Orthorhombic FeCoNi7 from first principles

FeCoNi7 was modelled from FeNi8 (I4/mmm) by replacing 12.5% of the Ni by Co in an ordered pattern.

Method
VASP relaxed the cell in r2SCAN, with PBE PAW potentials (Fe, Co, Ni), a 450 eV cutoff, Gaussian smearing of 0.1 eV. A copy was also relaxed with PBEsol (VASP) and the machine-learned potential MACE-MPA-0.

Computing times, on virtual CPUs of a shared Intel Xeon server
Method | k-points | One run
r2SCAN (VASP) | 9×9×9 | not given
PBEsol (VASP) | 9×9×9 | not given
MACE-MPA-0 | n/a | under 1 s on 1 CPU
PBEsol+DMFT (w2dynamics) | 10×10×10 | 26 min on 16 CPUs
One run is the wall time to compute the 9-atom cell from scratch, at fixed geometry with those k-points, plus any analysis of its bands, orbitals and charges, which differs between methods. DMFT's k-points and times are for primitive cells, which can have fewer atoms, and one run covers its bands and all the iterations of its loop.

r2SCAN tends to overstate a metal's moments. The density of states is a broadened average over interpolated bands, and can be 20% or more from the value at the Fermi level itself. The spins were started parallel, and another order may lie lower.

Structure
Orthorhombic, Fmm2 (No. 42), with a = 3.478 Å, b = 10.560 Å, c = 10.461 Å
Fe 4a (0, 0, 0.9993)
Co 4a (0, 0, 0.3332)
Ni 4a (0, 0, 0.6672), 8c (0, 0.1668, 0.4994), 8c (0, 0.1673, 0.1670), 8c (0, 0.3333, 0.3337)

Properties
Property | r2SCAN | PBEsol | MACE-MPA-0
Formation energy (eV/atom) | −0.051 | −0.034 | −0.031
Spin moment per atom (μB) | 1.06 | 0.95 | n/a
Volume per atom (Å³) | 10.67 | 10.45 | 11.03
Bulk modulus (GPa) | n/a | n/a | 205
Density of states within 0.4 eV of E_F (states/eV per atom) | 0.87 | 1.15 | n/a

It has no band gap in r2SCAN, and the states at the Fermi level are mainly Ni d. Dynamical mean-field theory (PBEsol+DMFT in w2dynamics; U = 7.3 eV and J = 0.88 eV on Co d; U = 6.6 eV and J = 0.82 eV on Fe d; U = 8.5 eV and J = 0.93 eV on Ni d) describes the paramagnet at 600 K. Such results depend on U and J. The paramagnet is a metal whose carriers scatter off the localised d electrons of Fe, so no mass enhancement is given. It has unscreened d moments of up to 2.5 μB.

Stability
At 0 K, MACE-MPA-0 finds no imaginary vibration in a supercell of 72 atoms. Its r2SCAN energy of mixing from FeNi8 and FeCo8 in the I4/mmm structure is +5 meV/atom.